Relaxed structures: Zr2Ti2GeSi

In Zr2Ti2GeSi, every Zr atom was replaced by Nb, Hf or Ta. Each began in the structure of Zr2Ti2GeSi, and the atoms and the lattice relaxed within its symmetry.

Zr2Ti2GeSi (P4mm), relaxed in vdW-DF-cx (VASP):
{"group": "P4mm", "cell": {"a": 3.782, "c": 7.368}, "sites": [["Ge", "1a", 0, 0, 0.3859], ["Si", "1b", 0.5, 0.5, 0.9045], ["Ti", "2c", 0, 0.5, 0.6493], ["Zr", "1a", 0, 0, 0.0003], ["Zr", "1b", 0.5, 0.5, 0.2839]]}

Nb2Ti2GeSi (P4mm), relaxed in PBEsol (our DFT code):
{"group": "P4mm", "cell": {"a": 3.598, "c": 7.269}, "sites": [["Ge", "1a", 0, 0, 0.381], ["Nb", "1a", 0, 0, 0.01], ["Nb", "1b", 0.5, 0.5, 0.2725], ["Si", "1b", 0.5, 0.5, 0.9101], ["Ti", "2c", 0, 0.5, 0.6498]]}

Nb2Ti2GeSi (P4mm), relaxed in vdW-DF-cx (VASP):
{"group": "P4mm", "cell": {"a": 3.613, "c": 7.306}, "sites": [["Ge", "1a", 0, 0, 0.3813], ["Nb", "1a", 0, 0, 0.0098], ["Nb", "1b", 0.5, 0.5, 0.2717], ["Si", "1b", 0.5, 0.5, 0.9098], ["Ti", "2c", 0, 0.5, 0.6503]]}

Nb2Ti2GeSi (P4mm), relaxed in HSE06 (our DFT code):
{"group": "P4mm", "cell": {"a": 3.613, "c": 7.286}, "sites": [["Ge", "1a", 0, 0, 0.3816], ["Nb", "1a", 0, 0, 0.0105], ["Nb", "1b", 0.5, 0.5, 0.2714], ["Si", "1b", 0.5, 0.5, 0.9092], ["Ti", "2c", 0, 0.5, 0.6503]]}

Hf2Ti2GeSi (P4mm), relaxed in PBEsol (our DFT code):
{"group": "P4mm", "cell": {"a": 3.743, "c": 7.274}, "sites": [["Ge", "1a", 0, 0, 0.3845], ["Hf", "1a", 0, 0, 0.0013], ["Hf", "1b", 0.5, 0.5, 0.2831], ["Si", "1b", 0.5, 0.5, 0.906], ["Ti", "2c", 0, 0.5, 0.6491]]}

Hf2Ti2GeSi (P4mm), relaxed in vdW-DF-cx (VASP):
{"group": "P4mm", "cell": {"a": 3.755, "c": 7.296}, "sites": [["Ge", "1a", 0, 0, 0.3841], ["Hf", "1a", 0, 0, 0.0009], ["Hf", "1b", 0.5, 0.5, 0.2827], ["Si", "1b", 0.5, 0.5, 0.9064], ["Ti", "2c", 0, 0.5, 0.6496]]}

Hf2Ti2GeSi (P4mm), relaxed in HSE06 (our DFT code):
{"group": "P4mm", "cell": {"a": 3.787, "c": 7.287}, "sites": [["Ge", "1a", 0, 0, 0.3857], ["Hf", "1a", 0, 0, 0.999], ["Hf", "1b", 0.5, 0.5, 0.285], ["Si", "1b", 0.5, 0.5, 0.9045], ["Ti", "2c", 0, 0.5, 0.6495]]}

Ta2Ti2GeSi (P4mm), relaxed in vdW-DF-cx (VASP):
{"group": "P4mm", "cell": {"a": 3.602, "c": 7.268}, "sites": [["Ge", "1a", 0, 0, 0.3822], ["Si", "1b", 0.5, 0.5, 0.9091], ["Ta", "1a", 0, 0, 0.0108], ["Ta", "1b", 0.5, 0.5, 0.2697], ["Ti", "2c", 0, 0.5, 0.6507]]}

Ta2Ti2GeSi (P4mm), relaxed in SOGGA (VASP):
{"group": "P4mm", "cell": {"a": 3.584, "c": 7.22}, "sites": [["Ge", "1a", 0, 0, 0.3822], ["Si", "1b", 0.5, 0.5, 0.9089], ["Ta", "1a", 0, 0, 0.0109], ["Ta", "1b", 0.5, 0.5, 0.271], ["Ti", "2c", 0, 0.5, 0.6501]]}

Ta2Ti2GeSi (P4mm), held on the lattice of Zr2Ti2GeSi, relaxed in r2SCAN (our DFT code):
{"group": "P4mm", "cell": {"a": 3.812, "c": 7.378}, "sites": [["Ge", "1a", 0, 0, 0.3802], ["Si", "1b", 0.5, 0.5, 0.9105], ["Ta", "1a", 0, 0, 0.0059], ["Ta", "1b", 0.5, 0.5, 0.273], ["Ti", "2c", 0, 0.5, 0.6518]]}

Ta2Ti2GeSi (P4mm), held on the lattice of Zr2Ti2GeSi, relaxed in PBEsol (our DFT code):
{"group": "P4mm", "cell": {"a": 3.769, "c": 7.342}, "sites": [["Ge", "1a", 0, 0, 0.3807], ["Si", "1b", 0.5, 0.5, 0.91], ["Ta", "1a", 0, 0, 0.0066], ["Ta", "1b", 0.5, 0.5, 0.2735], ["Ti", "2c", 0, 0.5, 0.6512]]}

Ta2Ti2GeSi (P4mm), held on the lattice of Zr2Ti2GeSi, relaxed in vdW-DF-cx (VASP):
{"group": "P4mm", "cell": {"a": 3.782, "c": 7.367}, "sites": [["Ge", "1a", 0, 0, 0.3808], ["Si", "1b", 0.5, 0.5, 0.9101], ["Ta", "1a", 0, 0, 0.0062], ["Ta", "1b", 0.5, 0.5, 0.2726], ["Ti", "2c", 0, 0.5, 0.6517]]}

Ta2Ti2GeSi (P4mm), held on the lattice of Zr2Ti2GeSi, relaxed in HSE06 (our DFT code):
{"group": "P4mm", "cell": {"a": 3.806, "c": 7.347}, "sites": [["Ge", "1a", 0, 0, 0.3824], ["Si", "1b", 0.5, 0.5, 0.9079], ["Ta", "1a", 0, 0, 0.0066], ["Ta", "1b", 0.5, 0.5, 0.2726], ["Ti", "2c", 0, 0.5, 0.6519]]}
